Relaxed structures: Ca6SeTeS4

Superlattices of Ca6SeTeS4 and Sr6SeTeS4 were built with (001) interfaces. Each has n planes of Ca and then n of Sr, and n was varied. Indices refer to the conventional cell of the ordered crystal (C2). Each stands free: its atoms and lattice relaxed, so the two kinds of layer share one in-plane lattice. The two pure crystals are given unstrained, in the same structure.

Ca6SeTeS4 (C2), relaxed in HSE06 (VASP):
{"group": "C2", "cell": {"a": 7.19, "b": 12.451, "c": 7.168, "beta": 109.42}, "sites": [["Ca", "4c", 0.2321, 0.83, 0.2566], ["Ca", "4c", 0.2336, 0.0091, 0.7465], ["Ca", "4c", 0.2428, 0.6609, 0.7464], ["S", "2a", 0, 0.0001, 0], ["S", "2a", 0, 0.6665, 0], ["S", "2b", 0, 0.1681, 0.5], ["S", "2b", 0, 0.8331, 0.5], ["Se", "2b", 0, 0.497, 0.5], ["Te", "2a", 0, 0.3352, 0]]}

Sr3Ca3SeTeS4 (P1), 1 + 1 superlattice, relaxed in PBEsol (GPAW):
12
Lattice="-1.2104 -2.1012 -6.8775 3.6506 -6.3297 -0.0034 -7.3084 -0.0003 0.0027" pbc="T T T"
S -1.22 -6.317 -6.792
Te -4.844 -4.226 -6.76
S -1.208 -2.1 -6.792
Ca -3.599 -6.494 -5.139
Ca -0.093 -4.215 -5.14
Ca -3.607 -1.94 -5.121
S 1.214 -6.33 -3.523
Se -2.472 -4.19 -3.532
S -6.061 -2.115 -3.521
Sr -1.252 -6.268 -1.751
Sr -4.966 -4.305 -1.767
Sr -1.088 -2.073 -1.75

Sr3Ca3SeTeS4 (P1), 1 + 1 superlattice, relaxed in r2SCAN (VASP):
12
Lattice="-1.2251 -2.126 -6.9633 3.6961 -6.4061 -0.0031 -7.3978 0.0007 0.0025" pbc="T T T"
S -1.23 -6.394 -6.877
S -1.222 -2.124 -6.877
Te -4.907 -4.275 -6.849
Ca -3.643 -6.567 -5.205
Ca -0.093 -4.265 -5.205
Ca -3.65 -1.967 -5.182
S 1.227 -6.409 -3.564
Se -2.493 -4.243 -3.572
S -6.142 -2.134 -3.563
Sr -1.267 -6.342 -1.771
Sr -5.025 -4.356 -1.794
Sr -1.102 -2.098 -1.768

Sr3Ca3SeTeS4 (C2), 2 + 2 superlattice, relaxed in PBEsol (GPAW):
{"group": "C2", "cell": {"a": 7.311, "b": 12.655, "c": 13.974, "beta": 100.14}, "sites": [["Ca", "4c", 0.1057, 0.1704, 0.8781], ["Ca", "4c", 0.1323, 0.8387, 0.8793], ["Ca", "4c", 0.1426, 0.4907, 0.8796], ["S", "2a", 0, 0.3338, 0], ["S", "2a", 0, 0.9994, 0], ["S", "2b", 0, 0.5002, 0.5], ["S", "2b", 0, 0.8341, 0.5], ["S", "4c", 0.2444, 0.1668, 0.2376], ["S", "4c", 0.247, 0.8311, 0.2375], ["Se", "4c", 0.2464, 0.5036, 0.2369], ["Sr", "4c", 0.1034, 0.6696, 0.3656], ["Sr", "4c", 0.1281, 0.339, 0.367], ["Sr", "4c", 0.1359, 0.9917, 0.3667], ["Te", "2a", 0, 0.6645, 0], ["Te", "2b", 0, 0.1647, 0.5]]}

Sr3Ca3SeTeS4 (C2), 2 + 2 superlattice, relaxed in r2SCAN (VASP):
{"group": "C2", "cell": {"a": 7.398, "b": 12.81, "c": 14.148, "beta": 100.13}, "sites": [["Ca", "4c", 0.1059, 0.1702, 0.8777], ["Ca", "4c", 0.1323, 0.8388, 0.8793], ["Ca", "4c", 0.1422, 0.4908, 0.8796], ["S", "2a", 0, 0.3335, 0], ["S", "2a", 0, 0.9994, 0], ["S", "2b", 0, 0.5003, 0.5], ["S", "2b", 0, 0.8338, 0.5], ["S", "4c", 0.2443, 0.1668, 0.2379], ["S", "4c", 0.2472, 0.8318, 0.2378], ["Se", "4c", 0.2467, 0.5029, 0.2373], ["Sr", "4c", 0.1036, 0.6695, 0.3655], ["Sr", "4c", 0.1282, 0.339, 0.3672], ["Sr", "4c", 0.1358, 0.9918, 0.367], ["Te", "2a", 0, 0.6648, 0], ["Te", "2b", 0, 0.1649, 0.5]]}

Sr6SeTeS4 (C2), relaxed in PBEsol (GPAW):
{"group": "C2", "cell": {"a": 7.512, "b": 13.005, "c": 7.491, "beta": 109.44}, "sites": [["S", "2a", 0, 0.0002, 0], ["S", "2a", 0, 0.6659, 0], ["S", "2b", 0, 0.169, 0.5], ["S", "2b", 0, 0.8332, 0.5], ["Se", "2b", 0, 0.4964, 0.5], ["Sr", "4c", 0.2336, 0.8302, 0.2562], ["Sr", "4c", 0.2347, 0.0084, 0.7464], ["Sr", "4c", 0.2433, 0.6614, 0.7464], ["Te", "2a", 0, 0.3354, 0]]}

Sr6SeTeS4 (C2), relaxed in r2SCAN (VASP):
{"group": "C2", "cell": {"a": 7.603, "b": 13.166, "c": 7.583, "beta": 109.43}, "sites": [["S", "2a", 0, 0.0002, 0], ["S", "2a", 0, 0.6662, 0], ["S", "2b", 0, 0.1683, 0.5], ["S", "2b", 0, 0.8332, 0.5], ["Se", "2b", 0, 0.497, 0.5], ["Sr", "4c", 0.234, 0.8304, 0.2567], ["Sr", "4c", 0.2351, 0.0083, 0.7468], ["Sr", "4c", 0.2432, 0.6613, 0.7466], ["Te", "2a", 0, 0.3351, 0]]}
